Relaxed structures: BaHg2Si2Se7

One point defect at a time was put into BaHg2Si2Se7: Se-on-Si antisite (site 2 of 2); Ba interstitial. The perfect cell has 24 atoms. Its lattice was held, and the atoms relaxed.

A neutral Se-on-Si antisite (site 2 of 2) in BaHg2Si2Se7 (Pc), 24-atom cell, relaxed in PBEsol (VASP):
24
Lattice="-7.1022 0 0.001 0 -7.5798 0 -0.5451 0 12.9017" pbc="T T T"
Se -5.603 -4.11 1.995
Se -0.238 -7.417 2.699
Se -3.74 -7.313 2.706
Se -1.796 -3.955 2.85
Si -5.58 -5.954 3.291
Si -1.96 -6.074 3.632
Hg -4.064 -3.228 4.021
Se -5.645 -5.437 5.464
Ba -0.69 -1.862 5.556
Se -1.75 -6.309 5.863
Se -4.701 -2.286 6.276
Hg -4.064 -7.425 6.351
Se -1.844 -3.302 8.201
Se -7.328 -0.01 8.547
Se -3.674 -0.121 9.348
Si -1.754 -1.41 9.505
Hg -0.774 -5.18 9.652
Se -4.854 -3.924 9.946
Se -5.426 -1.783 10.467
Se -1.381 -2.155 11.614
Se -0.672 -5.156 12.225
Hg -7.341 -0.031 12.589
Ba -3.974 -5.378 12.734
Se -4.814 -1.138 12.728

A neutral Ba interstitial in BaHg2Si2Se7 (Pc), 24-atom cell, relaxed in PBEsol (VASP):
25
Lattice="-7.1022 0 0.001 0 -7.5798 0 -0.5451 0 12.9017" pbc="T T T"
Ba -1.859 -1.689 0.98
Se -4.791 -3.526 1.837
Se -6.733 -6.541 2.496
Se -2.891 -6.536 2.771
Si -4.856 -5.317 3.211
Se -1.011 -3.304 3.843
Si -1.15 -5.585 3.939
Hg -3.514 -2.791 4.283
Se -5.137 -0.9 4.758
Se -4.966 -4.918 5.424
Hg -3.208 -7.46 5.927
Se -0.941 -6.357 6.131
Ba -6.846 -2.504 6.853
Se -3 -2.887 7.397
Ba -2.952 -5.445 9.168
Se -4.972 -0.505 9.153
Se -1.098 -0.512 9.245
Si -3.044 -1.815 9.371
Se -6.562 -3.896 9.678
Si -6.558 -1.782 10.438
Se -3.105 -3.088 11.199
Se -3.029 -6.699 12.066
Hg -0.652 -5.795 12.351
Hg -5.177 -5.311 12.487
Se -6.522 -1.306 12.587
